Relaxed structures: CoNiCuAl2

In CoNiCuAl2, one Cu atom in 6 was replaced by Li, Pt or Au. All runs used one cell of 30 atoms, in which the atoms and the lattice relaxed.

Li substituting for Cu in CoNiCuAl2 (P3m1), 1 in 6, relaxed in r2SCAN (VASP):
{"group": "P31m", "cell": {"a": 6.821, "c": 9.703}, "sites": [["Al", "3c", 0, 0.3361, 0.785], ["Al", "3c", 0, 0.3432, 0.2834], ["Al", "3c", 0, 0.6666, 0.0896], ["Al", "3c", 0, 0.6685, 0.5914], ["Co", "1a", 0, 0, 0.1679], ["Co", "1a", 0, 0, 0.671], ["Co", "2b", "1/3", "2/3", 0.1698], ["Co", "2b", "1/3", "2/3", 0.6716], ["Cu", "1a", 0, 0, 0.9186], ["Cu", "2b", "1/3", "2/3", 0.4207], ["Cu", "2b", "1/3", "2/3", 0.9202], ["Li", "1a", 0, 0, 0.421], ["Ni", "3c", 0, 0.3328, 0.0338], ["Ni", "3c", 0, 0.3366, 0.5356]]}

Li substituting for Cu in CoNiCuAl2 (P3m1), 1 in 6, relaxed in PBEsol (VASP):
{"group": "P31m", "cell": {"a": 6.813, "c": 9.681}, "sites": [["Al", "3c", 0, 0.3358, 0.7868], ["Al", "3c", 0, 0.3437, 0.2852], ["Al", "3c", 0, 0.6663, 0.0856], ["Al", "3c", 0, 0.668, 0.5887], ["Co", "1a", 0, 0, 0.1681], ["Co", "1a", 0, 0, 0.6706], ["Co", "2b", "1/3", "2/3", 0.1699], ["Co", "2b", "1/3", "2/3", 0.6715], ["Cu", "1a", 0, 0, 0.9187], ["Cu", "2b", "1/3", "2/3", 0.421], ["Cu", "2b", "1/3", "2/3", 0.9203], ["Li", "1a", 0, 0, 0.4209], ["Ni", "3c", 0, 0.3325, 0.0356], ["Ni", "3c", 0, 0.336, 0.5369]]}

Pt substituting for Cu in CoNiCuAl2 (P3m1), 1 in 6, relaxed in r2SCAN (VASP):
{"group": "P31m", "cell": {"a": 6.8, "c": 9.783}, "sites": [["Al", "3c", 0, 0.3324, 0.7863], ["Al", "3c", 0, 0.3365, 0.285], ["Al", "3c", 0, 0.6661, 0.0849], ["Al", "3c", 0, 0.668, 0.5898], ["Co", "1a", 0, 0, 0.1661], ["Co", "1a", 0, 0, 0.6771], ["Co", "2b", "1/3", "2/3", 0.1704], ["Co", "2b", "1/3", "2/3", 0.6721], ["Cu", "1a", 0, 0, 0.9202], ["Cu", "2b", "1/3", "2/3", 0.4203], ["Cu", "2b", "1/3", "2/3", 0.9202], ["Ni", "3c", 0, 0.3332, 0.0351], ["Ni", "3c", 0, 0.3358, 0.5372], ["Pt", "1a", 0, 0, 0.4153]]}

Pt substituting for Cu in CoNiCuAl2 (P3m1), 1 in 6, relaxed in PBEsol (VASP):
{"group": "P31m", "cell": {"a": 6.795, "c": 9.761}, "sites": [["Al", "3c", 0, 0.3326, 0.2122], ["Al", "3c", 0, 0.3364, 0.7134], ["Al", "3c", 0, 0.6662, 0.9175], ["Al", "3c", 0, 0.6684, 0.4138], ["Co", "1a", 0, 0, 0.3229], ["Co", "1a", 0, 0, 0.8338], ["Co", "2b", "1/3", "2/3", 0.3281], ["Co", "2b", "1/3", "2/3", 0.8296], ["Cu", "1a", 0, 0, 0.0796], ["Cu", "2b", "1/3", "2/3", 0.0796], ["Cu", "2b", "1/3", "2/3", 0.5795], ["Ni", "3c", 0, 0.3333, 0.9636], ["Ni", "3c", 0, 0.3362, 0.4614], ["Pt", "1a", 0, 0, 0.584]]}

Au substituting for Cu in CoNiCuAl2 (P3m1), 1 in 6, relaxed in r2SCAN (VASP):
{"group": "P31m", "cell": {"a": 6.814, "c": 9.802}, "sites": [["Al", "3c", 0, 0.3322, 0.4047], ["Al", "3c", 0, 0.3346, 0.9163], ["Al", "3c", 0, 0.6561, 0.7168], ["Al", "3c", 0, 0.6663, 0.2134], ["Au", "1a", 0, 0, 0.587], ["Co", "1a", 0, 0, 0.324], ["Co", "1a", 0, 0, 0.8388], ["Co", "2b", "1/3", "2/3", 0.3275], ["Co", "2b", "1/3", "2/3", 0.8299], ["Cu", "1a", 0, 0, 0.082], ["Cu", "2b", "1/3", "2/3", 0.0796], ["Cu", "2b", "1/3", "2/3", 0.5791], ["Ni", "3c", 0, 0.6616, 0.4618], ["Ni", "3c", 0, 0.6673, 0.9656]]}

Au substituting for Cu in CoNiCuAl2 (P3m1), 1 in 6, relaxed in PBEsol (VASP):
{"group": "P31m", "cell": {"a": 6.807, "c": 9.777}, "sites": [["Al", "3c", 0, 0.3321, 0.408], ["Al", "3c", 0, 0.3344, 0.919], ["Al", "3c", 0, 0.6561, 0.715], ["Al", "3c", 0, 0.6663, 0.212], ["Au", "1a", 0, 0, 0.5866], ["Co", "1a", 0, 0, 0.3241], ["Co", "1a", 0, 0, 0.8386], ["Co", "2b", "1/3", "2/3", 0.3276], ["Co", "2b", "1/3", "2/3", 0.83], ["Cu", "1a", 0, 0, 0.0818], ["Cu", "2b", "1/3", "2/3", 0.0795], ["Cu", "2b", "1/3", "2/3", 0.5788], ["Ni", "3c", 0, 0.6618, 0.4606], ["Ni", "3c", 0, 0.6672, 0.9643]]}
